Tetragonal NdCr4P4 from first principles

The starting structure is that of CeRh4B4 (P42/nmc), with Ce replaced by Nd, Rh replaced by Cr, and B replaced by P.

VASP relaxed the atoms and the lattice in PBE, with PBE PAW potentials (P, Cr_pv, Nd_3), a 520 eV cutoff, Gaussian smearing of 0.1 eV and 5×5×4 k-points along the computed cell's own vectors. The spins are collinear and spin–orbit coupling is left out, so no moment has an orbital part. An atom's moment is the part within a sphere round it, so the atoms' moments needn't add up to the cell's. In a test, a search of spin orders like the one below ended with antiparallel spins for three in four known antiferromagnets, and with parallel ones for seven in eight ferromagnets.

Computing times, on virtual CPUs of a shared server
Method | k-points | Work | Runs | Total CPU time
PBE (VASP) | 5×5×4 | 1 cell of 18 atoms, relaxed | 4 | 2 h
A total includes any relaxation, mostly from another method's geometry, and further runs for band edges, spin states, other properties or references, whose cells and meshes can differ.

A machine-learned potential finds that the relaxed structure, once disturbed, distorts and gains about 29 meV per atom or more. The 4f electrons of Nd are frozen in the core, as in Nd³⁺, so no computed moment includes theirs. By Hund's rules the free ion has 3.27 μB, from spin and orbit together, and a crystal's field can lower that. The PBE formation energy is against the pure elements, each relaxed by the same method, and has no fitted corrections. In a test on known compounds, such values lay typically 0.05 eV per atom from measured enthalpies, and over 0.18 in one case of ten. It doesn't show whether the crystal is stable against other compounds.

The crystal is tetragonal (P42/nmc). Its 18-atom cell in JSON:
{"lattice_angstrom": [[5.7579, 0.0, 0.0], [0.0, 5.7579, 0.0], [0.0, 0.0, 7.633]], "species": ["P", "P", "P", "P", "P", "P", "P", "P", "Cr", "Cr", "Cr", "Cr", "Cr", "Cr", "Cr", "Cr", "Nd", "Nd"], "fractional": [[0.8006, 0.5, 0.1627], [0.1994, 0.5, 0.1627], [0.0, 0.3006, 0.6627], [0.0, 0.6994, 0.6627], [0.6994, 0.0, 0.3373], [0.3006, 0.0, 0.3373], [0.5, 0.1994, 0.8373], [0.5, 0.8006, 0.8373], [0.25, 0.5, 0.8677], [0.75, 0.5, 0.8677], [0.0, 0.75, 0.3677], [0.0, 0.25, 0.3677], [0.25, 0.0, 0.6323], [0.75, 0.0, 0.6323], [0.5, 0.75, 0.1323], [0.5, 0.25, 0.1323], [0.0, 0.0, 0.0], [0.5, 0.5, 0.5]]}

Spin moments in μB, without the 4f electrons of Nd, in the same order of atoms:
PBE: −0.02 −0.02 −0.02 −0.02 −0.02 −0.02 −0.02 −0.02 0.37 0.37 0.37 0.37 0.37 0.37 0.37 0.37 −0.02 −0.02

Net spin moment of the 18-atom cell, without the 4f electrons of Nd: PBE gives 2.75 μB
Formation energy: PBE gives −0.493 eV/atom
Volume: PBE gives 14.06 Å³ per atom

In PBE the state given has parallel spins, and no gap or one of under 0.1 eV. Its spins started with sizes of 3 μB on Cr. The crystal was first relaxed from a start with parallel spins, and two other patterns of signs were then tried at that geometry. The first state is the one given. The nearest other had antiparallel spins that cancel, and lay 3 meV per atom of Cr above it. So small a difference leaves the true order open. The relaxation kept the symmetry of the atoms and their starting spins. Any distortions of under 0.02 Å were then averaged out.